Computed properties of Zr2TaIr (P42/mmc)

This crystal was modelled from Ti2TaIr (P42/mmc) by replacing Ti by Zr.

Method
r2SCAN: meta-GGA DFT, gave the structure
PBEsol: plane-wave DFT, relaxed for itself

Computing times, on virtual CPUs of a shared Intel Xeon server
Method | k-points | One run
r2SCAN | 7×7×7 | 71 s on 1 CPU
PBEsol | 7×7×7 | 58 s on 1 CPU
r2SCAN+rVV10+SOC | 7×7×7 | 97 s on 2 CPUs
HSE06 | 6×6×6 | 1.7 min on 6 CPUs
HSEsol | 6×6×6 | 2.7 min on 4 CPUs
One run is the wall time to compute the 8-atom cell from scratch, at fixed geometry with those k-points, plus any analysis of its bands, orbitals and charges, which differs between methods.

The resistivity is only the part that phonons cause in a perfect, ordered crystal, by the Boltzmann equation with harmonic phonons and no thermal expansion. In tests, half of 74 compounds measured 1.1 to 2 times r2SCAN's value, or 1.2 to 2.1 times PBEsol's, in part from their defects. A quarter measured more, carbides often several times as much, and a few about a third less than was computed. Spin-orbit coupling is left out, and can matter with Ir or Ta: in tests with Ta, W, Re, Ir and Pt, leaving it out put the resistivity 4 to 36% low. With a mean free path under about 3 nm a real metal's resistivity begins to saturate. That is left out, and may be why PBEsol puts titanium's and vanadium's about 25% high. Vanadium's is 60% high in r2SCAN, which makes its coupling too strong. The mean over directions is the inverse of the mean conductivity, and is near a polycrystal's value.

Properties
Method | Formation energy (eV/atom) | Volume per atom (Å³) | Resistivity from phonons at 300 K (mean over directions), in μΩ cm | Bulk modulus (GPa)
r2SCAN | −0.467 | 18.67 | 78.3 | n/a
PBEsol | −0.443 | 18.20 | 53.0 | 185

It has no band gap in r2SCAN, and the states at the Fermi level are mainly Zr d and Ta d. It has none in HSE06 or HSEsol either.

Stability
At 0 K, r2SCAN finds no imaginary vibration in a supercell of 64 atoms, though the machine-learned potential PET-MAD-S 1.6 finds it unstable, with imaginary vibration in a supercell of 64 atoms (down to 37i cm⁻¹).

Structure
The crystal is tetragonal (P42/mmc). Its primitive cell in extended XYZ format, in Å:
8
Lattice="5.3185 0 0 0 5.3185 0 0 0 5.2793" pbc="T T T"
Zr 1.354 0 0
Zr 3.965 0 0
Zr 0 1.354 2.64
Zr 0 3.965 2.64
Ta 2.659 2.659 1.32
Ta 2.659 2.659 3.959
Ir 0 2.659 0
Ir 2.659 0 2.64